Relaxed structures: AuInAsCl

Films of AuInAsCl with (100) faces were cut to different thicknesses. Each has the bulk's composition, and bare surfaces. Indices refer to the conventional cell of the ordered crystal (Pmn21). The in-plane lattice was held at the bulk's, and all atoms relaxed.

AuInAsCl (Pmn21), relaxed in PBE (VASP):
{"group": "Pmn2_1", "cell": {"a": 4.26, "b": 9.115, "c": 5.059}, "sites": [["As", "2a", 0, 0.3815, 0.9856], ["Au", "2a", 0, 0.193, 0.3302], ["Cl", "2a", 0, 0.9481, 0.5218], ["In", "2a", 0, 0.6666, 0.1625]]}

The (100) surface of AuInAsCl (Pmn21), 4.1 Å film, relaxed in PBE (VASP):
8
Lattice="9.1077 0 0 0 5.064 0 0 0 15.0265" pbc="T T F"
As 5.353 3.219 5.801
Cl 0.841 4.13 6.306
Au 7.47 4.167 6.571
In 5.82 1.144 7.439
In 3.287 3.676 7.588
Au 1.638 1.635 8.455
Cl 8.266 1.598 8.72
As 3.754 0.687 9.226

The (100) surface of AuInAsCl (Pmn21), 6.1 Å film, relaxed in PBE (VASP):
12
Lattice="9.1077 0 0 0 5.064 0 0 0 17.053" pbc="T T F"
Cl 1.498 3.226 4.943
Au 5.993 0.014 5.821
As 5.627 2.548 5.986
In 3.133 3.294 6.644
As 3.606 0.098 8.527
Au 1.664 1.537 8.527
In 6.258 2.522 8.527
Cl 8.833 3.001 8.527
In 3.133 3.294 10.409
As 5.627 2.548 11.067
Au 5.993 0.014 11.232
Cl 1.498 3.226 12.11

The (100) surface of AuInAsCl (Pmn21), 8.1 Å film, relaxed in PBE (VASP):
16
Lattice="9.1077 0 0 0 5.064 0 0 0 19.0795" pbc="T T F"
As 5.448 3.198 5.398
Cl 0.917 4.284 5.878
Au 7.593 4.144 6.068
In 5.998 1.124 7.031
In 3.39 3.592 7.215
Au 1.74 1.622 8.136
Cl 8.334 1.638 8.346
As 3.909 0.654 8.818
As 5.198 3.186 10.261
Cl 0.773 4.17 10.733
Au 7.367 4.154 10.944
In 5.718 1.06 11.864
In 3.11 3.656 12.049
Au 1.515 1.612 13.011
Cl 8.19 1.752 13.202
As 3.66 0.666 13.681
